Relaxed structures: RhGeO4

Films of RhGeO4 were cut with (010) or (100) faces. Each has the bulk's composition, and bare surfaces. Indices refer to the conventional cell of the ordered crystal (Cmmm). The in-plane lattice was held at the bulk's, and all atoms relaxed.

RhGeO4 (Cmmm), relaxed in PBEsol (VASP):
{"group": "Cmmm", "cell": {"a": 6.301, "b": 6.309, "c": 2.993}, "sites": [["Ge", "2c", 0, 0.5, 0.5], ["O", "4h", 0.1994, 0, 0.5], ["O", "4i", 0, 0.3117, 0], ["Rh", "2a", 0, 0, 0]]}

The (010) surface of RhGeO4 (Cmmm), 12.6 Å film, relaxed in r2SCAN (VASP):
24
Lattice="2.9857 0 0 0 6.3182 0 0 0 24.8406" pbc="T T F"
O 0 0 6.446
Ge 1.493 0 7.502
O 1.493 1.912 7.646
O 1.493 4.406 7.646
Rh 0 3.159 7.76
O 0 0 8.847
O 0 3.159 9.661
Rh 0 0 10.759
O 1.493 1.282 10.805
O 1.493 5.036 10.805
Ge 1.493 3.159 10.896
O 0 3.159 12.034
O 0 0 12.806
Ge 1.493 0 13.945
O 1.493 1.877 14.035
O 1.493 4.441 14.035
Rh 0 3.159 14.081
O 0 0 15.18
O 0 3.159 15.993
Rh 0 0 17.081
O 1.493 1.247 17.194
O 1.493 5.072 17.194
Ge 1.493 3.159 17.338
O 0 3.159 18.395

The (010) surface of RhGeO4 (Cmmm), 12.6 Å film, relaxed in PBEsol (VASP):
24
Lattice="2.9926 0 0 0 6.3008 0 0 0 24.8406" pbc="T T F"
O 0 0 6.46
Ge 1.496 0 7.524
O 1.496 1.925 7.64
O 1.496 4.376 7.64
Rh 0 3.15 7.764
O 0 0 8.866
O 0 3.15 9.663
Rh 0 0 10.774
O 1.496 1.264 10.817
O 1.496 5.036 10.817
Ge 1.496 3.15 10.897
O 0 3.15 12.039
O 0 0 12.802
Ge 1.496 0 13.944
O 1.496 1.886 14.024
O 1.496 4.415 14.024
Rh 0 3.15 14.066
O 0 0 15.178
O 0 3.15 15.975
Rh 0 0 17.077
O 1.496 1.225 17.2
O 1.496 5.075 17.2
Ge 1.496 3.15 17.317
O 0 3.15 18.381

The (100) surface of RhGeO4 (Cmmm), 12.6 Å film, relaxed in r2SCAN (VASP):
24
Lattice="2.9857 0 0 0 6.3301 0 0 0 24.9635" pbc="T T F"
O 1.493 3.165 6.434
O 0 1.149 7.562
Rh 0 3.165 7.626
O 0 5.182 7.562
Ge 1.493 0 7.89
O 1.493 3.165 8.93
O 1.493 0 9.657
Ge 1.493 3.165 10.834
O 0 1.979 10.864
O 0 4.351 10.864
Rh 0 0 10.964
O 1.493 0 12.228
O 1.493 3.165 12.736
Rh 0 3.165 13.999
Ge 1.493 0 14.129
O 0 1.186 14.099
O 0 5.144 14.099
O 1.493 3.165 15.307
O 1.493 0 16.034
Ge 1.493 3.165 17.074
Rh 0 0 17.338
O 0 2.016 17.402
O 0 4.314 17.402
O 1.493 0 18.529

The (100) surface of RhGeO4 (Cmmm), 12.6 Å film, relaxed in PBEsol (VASP):
24
Lattice="2.9926 0 0 0 6.3094 0 0 0 24.9635" pbc="T T F"
O 1.496 3.155 6.461
O 0 1.153 7.574
Rh 0 3.155 7.641
O 0 5.157 7.574
Ge 1.496 0 7.898
O 1.496 3.155 8.927
O 1.496 0 9.678
Ge 1.496 3.155 10.839
O 0 1.967 10.87
O 0 4.343 10.87
Rh 0 0 10.964
O 1.496 0 12.213
O 1.496 3.155 12.751
Rh 0 3.155 14
Ge 1.496 0 14.125
O 0 1.188 14.093
O 0 5.121 14.093
O 1.496 3.155 15.285
O 1.496 0 16.036
Ge 1.496 3.155 17.065
Rh 0 0 17.322
O 0 2.002 17.39
O 0 4.307 17.39
O 1.496 0 18.502
